Relaxed structures: GaN

Biaxial strain was applied to GaN in the (0001) plane. Positive strain is tensile. The atoms and the rest of the lattice relaxed, so that the only stress is the imposed one.

GaN (P63mc), relaxed in PBE (GPAW):
{"group": "P6_3mc", "cell": {"a": 3.256, "c": 5.295}, "sites": [["Ga", "2b", "1/3", "2/3", 0.999], ["N", "2b", "1/3", "2/3", 0.376]]}

GaN (P63mc), -0.75% biaxial strain in the (0001) plane, relaxed in PBE (GPAW):
{"group": "P6_3mc", "cell": {"a": 3.231, "c": 5.317}, "sites": [["Ga", "2b", "1/3", "2/3", 0], ["N", "2b", "1/3", "2/3", 0.375]]}

GaN (P63mc), +0.75% biaxial strain in the (0001) plane, relaxed in PBE (GPAW):
{"group": "P6_3mc", "cell": {"a": 3.28, "c": 5.273}, "sites": [["Ga", "2b", "1/3", "2/3", 0.998], ["N", "2b", "1/3", "2/3", 0.377]]}

GaN (P63mc), +1.5% biaxial strain in the (0001) plane, relaxed in PBE (GPAW):
{"group": "P6_3mc", "cell": {"a": 3.304, "c": 5.252}, "sites": [["Ga", "2b", "1/3", "2/3", 0.9971], ["N", "2b", "1/3", "2/3", 0.3779]]}

GaN (P63mc), +1.5% biaxial strain in the (0001) plane, other dimensions held, relaxed in PBE (GPAW):
{"group": "P6_3mc", "cell": {"a": 3.304, "c": 5.295}, "sites": [["Ga", "2b", "1/3", "2/3", 0.9978], ["N", "2b", "1/3", "2/3", 0.3772]]}
